Relaxed structures: Pu4BiSb3

In Pu4BiSb3, every Sb atom was replaced by N, P, As or Pb. Each began in the structure of Pu4BiSb3, and the atoms and the lattice relaxed within its symmetry.

Pu4BiSb3 (Pm-3m), spin-polarized, relaxed in rVV10:
{"group": "Pm-3m", "cell": {"a": 6.368}, "sites": [["Bi", "1b", 0.5, 0.5, 0.5], ["Pu", "1a", 0, 0, 0], ["Pu", "3c", 0, 0.5, 0.5], ["Sb", "3d", 0, 0, 0.5]]}

Pu4BiN3 (Pm-3m), spin-polarized, unstable to distortion according to a learned potential, relaxed in rVV10:
{"group": "Pm-3m", "cell": {"a": 5.534}, "sites": [["Bi", "1b", 0.5, 0.5, 0.5], ["N", "3d", 0, 0, 0.5], ["Pu", "1a", 0, 0, 0], ["Pu", "3c", 0, 0.5, 0.5]]}

Pu4BiN3 (Pm-3m), spin-polarized, unstable to distortion according to a learned potential, relaxed in r2SCAN:
{"group": "Pm-3m", "cell": {"a": 5.492}, "sites": [["Bi", "1b", 0.5, 0.5, 0.5], ["N", "3d", 0, 0, 0.5], ["Pu", "1a", 0, 0, 0], ["Pu", "3c", 0, 0.5, 0.5]]}

Pu4BiP3 (Pm-3m), spin-polarized, relaxed in rVV10:
{"group": "Pm-3m", "cell": {"a": 5.958}, "sites": [["Bi", "1b", 0.5, 0.5, 0.5], ["P", "3d", 0, 0, 0.5], ["Pu", "1a", 0, 0, 0], ["Pu", "3c", 0, 0.5, 0.5]]}

Pu4BiAs3 (Pm-3m), spin-polarized, relaxed in rVV10:
{"group": "Pm-3m", "cell": {"a": 6.084}, "sites": [["As", "3d", 0, 0, 0.5], ["Bi", "1b", 0.5, 0.5, 0.5], ["Pu", "1a", 0, 0, 0], ["Pu", "3c", 0, 0.5, 0.5]]}

Pu4BiAs3 (Pm-3m), spin-polarized, relaxed in r2SCAN:
{"group": "Pm-3m", "cell": {"a": 6.07}, "sites": [["As", "3d", 0, 0, 0.5], ["Bi", "1b", 0.5, 0.5, 0.5], ["Pu", "1a", 0, 0, 0], ["Pu", "3c", 0, 0.5, 0.5]]}

Pu4BiPb3 (Pm-3m), spin-polarized, not the ground state, unstable to distortion according to a learned potential, relaxed in rVV10:
{"group": "Pm-3m", "cell": {"a": 6.478}, "sites": [["Bi", "1b", 0.5, 0.5, 0.5], ["Pb", "3d", 0, 0, 0.5], ["Pu", "1a", 0, 0, 0], ["Pu", "3c", 0, 0.5, 0.5]]}
